Relaxed structures: CdHg4Zn3Te8

In CdHg4Zn3Te8, every Te atom was replaced by S or Se. Each began in the structure of CdHg4Zn3Te8, and the atoms and the lattice relaxed within its symmetry.

CdHg4Zn3Te8 (R3m), relaxed in PBEsol:
{"group": "R3m", "cell": {"a": 4.482, "c": 88.134}, "sites": [["Cd", "3a", 0, 0, 0.3115], ["Hg", "3a", 0, 0, 0.0652], ["Hg", "3a", 0, 0, 0.186], ["Hg", "3a", 0, 0, 0.5629], ["Hg", "3a", 0, 0, 0.6884], ["Te", "3a", 0, 0, 0.0971], ["Te", "3a", 0, 0, 0.2176], ["Te", "3a", 0, 0, 0.3432], ["Te", "3a", 0, 0, 0.4691], ["Te", "3a", 0, 0, 0.5947], ["Te", "3a", 0, 0, 0.72], ["Te", "3a", 0, 0, 0.8409], ["Te", "3a", 0, 0, 0.9665], ["Zn", "3a", 0, 0, 0.4391], ["Zn", "3a", 0, 0, 0.8111], ["Zn", "3a", 0, 0, 0.9367]]}

CdHg4Zn3Te8 (R3m), relaxed in HSE06:
{"group": "R3m", "cell": {"a": 4.528, "c": 89.023}, "sites": [["Cd", "3a", 0, 0, 0.3116], ["Hg", "3a", 0, 0, 0.065], ["Hg", "3a", 0, 0, 0.1861], ["Hg", "3a", 0, 0, 0.5627], ["Hg", "3a", 0, 0, 0.6883], ["Te", "3a", 0, 0, 0.0968], ["Te", "3a", 0, 0, 0.2177], ["Te", "3a", 0, 0, 0.3433], ["Te", "3a", 0, 0, 0.469], ["Te", "3a", 0, 0, 0.5945], ["Te", "3a", 0, 0, 0.72], ["Te", "3a", 0, 0, 0.8412], ["Te", "3a", 0, 0, 0.9666], ["Zn", "3a", 0, 0, 0.439], ["Zn", "3a", 0, 0, 0.8113], ["Zn", "3a", 0, 0, 0.9367]]}

CdHg4Zn3S8 (R3m), relaxed in PBEsol:
{"group": "R3m", "cell": {"a": 3.993, "c": 79.436}, "sites": [["Cd", "3a", 0, 0, 0.3111], ["Hg", "3a", 0, 0, 0.0663], ["Hg", "3a", 0, 0, 0.1857], ["Hg", "3a", 0, 0, 0.5634], ["Hg", "3a", 0, 0, 0.6887], ["S", "3a", 0, 0, 0.098], ["S", "3a", 0, 0, 0.2172], ["S", "3a", 0, 0, 0.3426], ["S", "3a", 0, 0, 0.469], ["S", "3a", 0, 0, 0.595], ["S", "3a", 0, 0, 0.7201], ["S", "3a", 0, 0, 0.8398], ["S", "3a", 0, 0, 0.9658], ["Zn", "3a", 0, 0, 0.4398], ["Zn", "3a", 0, 0, 0.8108], ["Zn", "3a", 0, 0, 0.9367]]}

CdHg4Zn3S8 (R3m), relaxed in HSE06:
{"group": "R3m", "cell": {"a": 4.041, "c": 80.026}, "sites": [["Cd", "3a", 0, 0, 0.6888], ["Hg", "3a", 0, 0, 0.3114], ["Hg", "3a", 0, 0, 0.4368], ["Hg", "3a", 0, 0, 0.8143], ["Hg", "3a", 0, 0, 0.934], ["S", "3a", 0, 0, 0.034], ["S", "3a", 0, 0, 0.1599], ["S", "3a", 0, 0, 0.2799], ["S", "3a", 0, 0, 0.4051], ["S", "3a", 0, 0, 0.531], ["S", "3a", 0, 0, 0.6572], ["S", "3a", 0, 0, 0.7827], ["S", "3a", 0, 0, 0.9023], ["Zn", "3a", 0, 0, 0.0632], ["Zn", "3a", 0, 0, 0.1891], ["Zn", "3a", 0, 0, 0.5603]]}

CdHg4Zn3Se8 (R3m), relaxed in PBEsol:
{"group": "R3m", "cell": {"a": 4.188, "c": 82.895}, "sites": [["Cd", "3a", 0, 0, 0.3112], ["Hg", "3a", 0, 0, 0.0659], ["Hg", "3a", 0, 0, 0.1858], ["Hg", "3a", 0, 0, 0.5632], ["Hg", "3a", 0, 0, 0.6885], ["Se", "3a", 0, 0, 0.0977], ["Se", "3a", 0, 0, 0.2174], ["Se", "3a", 0, 0, 0.3428], ["Se", "3a", 0, 0, 0.469], ["Se", "3a", 0, 0, 0.595], ["Se", "3a", 0, 0, 0.7201], ["Se", "3a", 0, 0, 0.8402], ["Se", "3a", 0, 0, 0.9661], ["Zn", "3a", 0, 0, 0.4395], ["Zn", "3a", 0, 0, 0.8108], ["Zn", "3a", 0, 0, 0.9367]]}

CdHg4Zn3Se8 (R3m), relaxed in HSE06:
{"group": "R3m", "cell": {"a": 4.231, "c": 83.521}, "sites": [["Cd", "3a", 0, 0, 0.6887], ["Hg", "3a", 0, 0, 0.3116], ["Hg", "3a", 0, 0, 0.437], ["Hg", "3a", 0, 0, 0.8142], ["Hg", "3a", 0, 0, 0.9343], ["Se", "3a", 0, 0, 0.0337], ["Se", "3a", 0, 0, 0.1595], ["Se", "3a", 0, 0, 0.2799], ["Se", "3a", 0, 0, 0.4052], ["Se", "3a", 0, 0, 0.531], ["Se", "3a", 0, 0, 0.6571], ["Se", "3a", 0, 0, 0.7825], ["Se", "3a", 0, 0, 0.9026], ["Zn", "3a", 0, 0, 0.0632], ["Zn", "3a", 0, 0, 0.189], ["Zn", "3a", 0, 0, 0.5605]]}
